Relaxed structures: MoSnSi

Biaxial strain was applied to MoSnSi in the (0001) plane. Positive strain is tensile. The atoms and the rest of the lattice relaxed, so that the only stress is the imposed one.

MoSnSi (P3212), -1% biaxial strain in the (0001) plane, relaxed in PBEsol:
{"group": "P3_212", "cell": {"a": 4.856, "c": 7.05}, "sites": [["Mo", "3a", 0.5037, 0.0075, "1/3"], ["Si", "3a", 0.3472, 0.1736, 0], ["Sn", "3a", 0.1635, 0.3269, "1/3"]]}

MoSnSi (P3212), -2% biaxial strain in the (0001) plane, relaxed in PBEsol:
{"group": "P3_212", "cell": {"a": 4.807, "c": 7.097}, "sites": [["Mo", "3a", 0.5033, 0.0067, "1/3"], ["Si", "3a", 0.3452, 0.1726, 0], ["Sn", "3a", 0.1638, 0.3276, "1/3"]]}

MoSnSi (P3212), -3% biaxial strain in the (0001) plane, relaxed in PBEsol:
{"group": "P3_212", "cell": {"a": 4.758, "c": 7.146}, "sites": [["Mo", "3a", 0.503, 0.0059, "1/3"], ["Si", "3a", 0.3435, 0.1718, 0], ["Sn", "3a", 0.1641, 0.3282, "1/3"]]}

MoSnSi (P3212), -3% biaxial strain in the (0001) plane, other dimensions held, relaxed in PBEsol:
{"group": "P3_212", "cell": {"a": 4.758, "c": 7.004}, "sites": [["Mo", "3a", 0.327, 0.1635, 0], ["Si", "3a", 0.1609, 0.3219, "1/3"], ["Sn", "3a", 0.0058, 0.5029, 0]]}
